Relaxed structures: Mn2CdSi

Films of Mn2CdSi with (110) faces were cut to different thicknesses. Each has the bulk's composition, and bare surfaces. Indices refer to the conventional cell of the ordered crystal (P4/mmm). The in-plane lattice was held at the bulk's, and all atoms relaxed.

The (110) surface of Mn2CdSi (P4/mmm), 3.9 Å film, spin-polarized, relaxed in PBEsol (GPAW):
8
Lattice="7.1733 0 0 0 3.8612 0 0 0 14.9298" pbc="T T F"
Si 3.587 1.931 6.263
Cd 0 1.931 6.399
Mn 2.186 0 6.555
Mn 4.988 0 6.555
Mn 2.186 1.931 8.375
Mn 4.988 1.931 8.375
Cd 0 0 8.53
Si 3.587 0 8.667

The (110) surface of Mn2CdSi (P4/mmm), 5.8 Å film, spin-polarized, relaxed in PBEsol (GPAW):
12
Lattice="7.1733 0 0 0 3.8612 0 0 0 16.8597" pbc="T T F"
Cd 0 1.931 6.324
Si 3.587 1.931 6.439
Mn 2.133 0 6.569
Mn 5.04 0 6.569
Cd 0 0 8.43
Si 3.587 0 8.43
Mn 2.093 1.931 8.43
Mn 5.081 1.931 8.43
Mn 2.133 0 10.29
Mn 5.04 0 10.29
Si 3.587 1.931 10.42
Cd 0 1.931 10.536

The (110) surface of Mn2CdSi (P4/mmm), 7.7 Å film, spin-polarized, relaxed in PBEsol (GPAW):
16
Lattice="7.1733 0 0 0 3.8612 0 0 0 18.7895" pbc="T T F"
Cd 0 1.931 6.284
Si 3.587 1.931 6.441
Mn 2.167 0 6.621
Mn 5.006 0 6.621
Cd 0 0 8.371
Mn 2.053 1.931 8.438
Mn 5.12 1.931 8.438
Si 3.587 0 8.522
Si 3.587 1.931 10.267
Mn 2.053 0 10.351
Mn 5.12 0 10.351
Cd 0 1.931 10.418
Mn 2.167 1.931 12.168
Mn 5.006 1.931 12.168
Si 3.587 0 12.349
Cd 0 0 12.506
